Tetragonal YZrAs from first principles

The starting structure is a calculated one, made by putting other elements into a structure from the Materials Project or the Crystallography Open Database and relaxing it with the learned potential PET-OMat.

Method
Structure relaxed by r2SCAN in our DFT code. Also run on that structure: the hybrid HSE06 (our DFT code). Relaxed separately: PBEsol (our DFT code) and the machine-learned potential PET-OMAD-S.

Computing times, on virtual CPUs of a shared Intel Xeon server
Method | k-points | One run
r2SCAN (our DFT code) | 9×9×9 | 96 s on 1 CPU
r2SCAN (VASP) | 9×9×9 | not given
PBEsol (our DFT code) | 9×9×9 | 55 s on 1 CPU
MGGAC (VASP) | 9×9×9 | not given
r2SCAN+D3(BJ) (our DFT code) | 9×9×9 | 61 s on 1 CPU
HSE06 (our DFT code) | 9×9×9 | 86 s on 12 CPUs
HISS (our DFT code) | 9×9×9 | 1.8 min on 12 CPUs
PET-OMAD-S | n/a | under 1 s on 1 CPU
One run is the wall time to compute the 6-atom cell from scratch, at fixed geometry with those k-points, plus any analysis of its bands, orbitals and charges, which differs between methods.

HSE06 tends to make a metal's bands too wide and its moments too large, so a GGA is often nearer to measurement. The density of states is a broadened average over interpolated bands, and can be 20% or more from the value at the Fermi level itself.

Structure
The crystal is tetragonal (I4/mmm). Its primitive cell in POSCAR format:
YZrAs
1.0
4.0791 0 0
0 4.0791 0
2.0395 -2.0395 7.9788
As Y Zr
2 2 2
Direct
0.6322 0.3678 0.7356
0.3678 0.6322 0.2644
0.822 0.178 0.3561
0.178 0.822 0.6439
0 0.5 0
0.5 0 0

Properties
Property | Method and value
Formation energy (eV/atom) | r2SCAN gives −1.155, PBEsol gives −1.088, PET-OMAD-S gives −1.089
Volume per atom (Å³) | r2SCAN gives 22.13, PBEsol gives 21.34, PET-OMAD-S gives 21.43
Bulk modulus (GPa) | PBEsol gives 100, PET-OMAD-S gives 90
Density of states at E_F (states/eV per atom) | r2SCAN gives 0.83, HSE06 gives 0.72, PBEsol gives 0.81
Shear modulus (GPa) | PBEsol gives 56, PET-OMAD-S gives 50
Debye temperature from elasticity (K) | PBEsol gives 348, PET-OMAD-S gives 328
Highest phonon at Γ (cm⁻¹) | PBEsol gives 239, PET-OMAD-S gives 235

It has no band gap in r2SCAN, and the states at the Fermi level are mainly Y d and Zr d. It has none in HSE06 or HISS either.

Stability
At 0 K, PBEsol finds no imaginary vibration at the zone centre.